Relaxed structures: CuInCr4Se8

In CuInCr4Se8, one Se atom in 16 (next to 3 Cr and 1 Cu) was replaced by Cl, As or Bi. All runs used one cell of 28 atoms, in which the atoms and the lattice relaxed.

CuInCr4Se8 (I-4m2), spin-polarized, relaxed in PBEsol:
{"group": "I-4m2", "cell": {"a": 7.425, "c": 10.499}, "sites": [["Cr", "8i", 0, 0.2589, 0.6294], ["Cu", "2a", 0, 0, 0], ["In", "2c", 0, 0.5, 0.25], ["Se", "8i", 0, 0.2185, 0.3907], ["Se", "8i", 0, 0.2666, 0.8667]]}

Cl substituting for Se (next to 3 Cr and 1 Cu) in CuInCr4Se8 (I-4m2), 1 in 16, spin-polarized, relaxed in PBEsol:
28
Lattice="5.2736 -0.0252 5.2736 5.2553 0 -5.2553 -0.0252 10.5245 -0.0252" pbc="T T T"
Se 3.82 9.1 -3.854
In 2.637 2.645 -2.619
Cr 6.596 1.379 -1.354
Se 6.628 3.876 -1.423
Se 3.832 6.652 -1.423
Se 1.401 9.1 -1.435
Cr 3.894 9.147 -1.361
Se 6.403 9.383 -1.162
Se 4.128 1.141 -1.128
Cu 5.237 5.272 -0.018
Cu 0.235 10.253 0.235
Se 9.357 4.084 1.125
Se 1.114 6.406 1.114
Se 4.094 9.383 1.148
Se 6.418 1.148 1.162
Cr 3.902 1.379 1.34
Cr 1.333 3.915 1.333
Cr 6.594 9.158 1.338
Se 1.407 1.415 1.407
Se 3.833 3.876 1.373
Cr 9.137 6.583 1.355
Se 6.642 6.656 1.386
In 2.603 7.868 2.603
Cl 3.822 1.453 3.822
Cr 3.867 3.926 3.867
Cr 6.61 6.583 3.881
Se 6.381 4.084 4.101
Se 4.097 6.386 4.097

As substituting for Se (next to 3 Cr and 1 Cu) in CuInCr4Se8 (I-4m2), 1 in 16, spin-polarized, relaxed in PBEsol:
28
Lattice="5.2643 -0.0625 5.2643 5.2109 0 -5.2109 -0.0625 10.4562 -0.0625" pbc="T T T"
Se 3.772 9.054 -3.858
In 2.649 2.565 -2.562
Se 6.56 3.84 -1.424
Se 3.78 6.617 -1.431
Se 1.353 9.054 -1.439
Cr 3.842 9.117 -1.368
Cr 6.69 1.38 -1.342
Se 6.353 9.325 -1.168
Se 4.146 1.142 -1.065
Cu 5.18 5.238 -0.031
Cu -0.047 10.424 -0.047
Se 9.273 3.991 1.118
Se 1.096 6.365 1.096
Se 4.042 9.325 1.142
Se 6.386 1.14 1.175
Se 3.787 3.84 1.349
Cr 1.296 3.868 1.296
Cr 9.07 6.501 1.34
Cr 6.546 9.09 1.335
Se 1.391 1.388 1.391
Se 6.584 6.591 1.373
Cr 3.869 1.38 1.479
In 2.606 7.789 2.606
Cr 3.816 3.703 3.816
As 3.927 1.263 3.927
Cr 6.551 6.501 3.859
Se 6.329 3.991 4.062
Se 4.058 6.258 4.058

Bi substituting for Se (next to 3 Cr and 1 Cu) in CuInCr4Se8 (I-4m2), 1 in 16, spin-polarized, relaxed in PBEsol:
28
Lattice="5.2955 -0.0712 5.2955 5.2576 0 -5.2576 -0.0712 10.5111 -0.0712" pbc="T T T"
Se 3.794 9.061 -3.866
In 2.634 2.634 -2.624
Se 6.591 3.878 -1.461
Se 3.796 6.626 -1.461
Se 1.392 9.061 -1.464
Cr 3.865 9.127 -1.393
Cr 6.604 1.41 -1.342
Se 4.1 1.121 -1.157
Se 6.373 9.374 -1.184
Cu 5.21 5.273 -0.048
Cu 0.171 10.271 0.171
Se 9.337 4.018 1.088
Se 1.086 6.4 1.086
Se 4.074 9.374 1.116
Se 6.418 1.138 1.16
Cr 3.915 1.41 1.347
Cr 1.294 3.901 1.294
Se 3.797 3.878 1.333
Cr 9.124 6.517 1.333
Cr 6.583 9.126 1.326
Se 1.445 1.409 1.445
Se 6.628 6.618 1.37
In 2.59 7.862 2.59
Cr 3.803 3.869 3.803
Cr 6.591 6.517 3.866
Bi 4.04 1.163 4.04
Se 6.346 4.018 4.08
Se 4.079 6.359 4.079
